Relaxed structures: Mg3Pb3S5Se

In Mg3Pb3S5Se, every Pb atom was replaced by Zn, Cd, Sn or Hg. Each began in the structure of Mg3Pb3S5Se, and the atoms and the lattice relaxed within its symmetry.

Mg3Zn3S5Se (P3m1), unstable to distortion according to a learned potential, relaxed in PBEsol (VASP):
{"group": "P3m1", "cell": {"a": 3.64, "c": 17.808}, "sites": [["Mg", "1a", 0, 0, 0.0051], ["Mg", "1b", "1/3", "2/3", 0.334], ["Mg", "1b", "1/3", "2/3", 0.837], ["S", "1a", 0, 0, 0.2482], ["S", "1b", "1/3", "2/3", 0.0897], ["S", "1b", "1/3", "2/3", 0.5777], ["S", "1c", "2/3", "1/3", 0.4184], ["S", "1c", "2/3", "1/3", 0.9204], ["Se", "1a", 0, 0, 0.7434], ["Zn", "1a", 0, 0, 0.498], ["Zn", "1c", "2/3", "1/3", 0.1696], ["Zn", "1c", "2/3", "1/3", 0.6585]]}

Mg3Cd3S5Se (P3m1), relaxed in PBEsol (VASP):
{"group": "P3m1", "cell": {"a": 3.777, "c": 18.512}, "sites": [["Cd", "1a", 0, 0, 0.4946], ["Cd", "1c", "2/3", "1/3", 0.1661], ["Cd", "1c", "2/3", "1/3", 0.6652], ["Mg", "1a", 0, 0, 0.0018], ["Mg", "1b", "1/3", "2/3", 0.3304], ["Mg", "1b", "1/3", "2/3", 0.8433], ["S", "1a", 0, 0, 0.2515], ["S", "1b", "1/3", "2/3", 0.0797], ["S", "1b", "1/3", "2/3", 0.5795], ["S", "1c", "2/3", "1/3", 0.4082], ["S", "1c", "2/3", "1/3", 0.9221], ["Se", "1a", 0, 0, 0.7574]]}

Mg3Hg3S5Se (P3m1), held on the lattice of Mg3Pb3S5Se, relaxed in PBEsol (VASP):
{"group": "P3m1", "cell": {"a": 3.925, "c": 19.735}, "sites": [["Hg", "1a", 0, 0, 0.4953], ["Hg", "1c", "2/3", "1/3", 0.1683], ["Hg", "1c", "2/3", "1/3", 0.6644], ["Mg", "1a", 0, 0, 0.0055], ["Mg", "1b", "1/3", "2/3", 0.3324], ["Mg", "1b", "1/3", "2/3", 0.8479], ["S", "1a", 0, 0, 0.2497], ["S", "1b", "1/3", "2/3", 0.0768], ["S", "1b", "1/3", "2/3", 0.5782], ["S", "1c", "2/3", "1/3", 0.4043], ["S", "1c", "2/3", "1/3", 0.9206], ["Se", "1a", 0, 0, 0.7566]]}
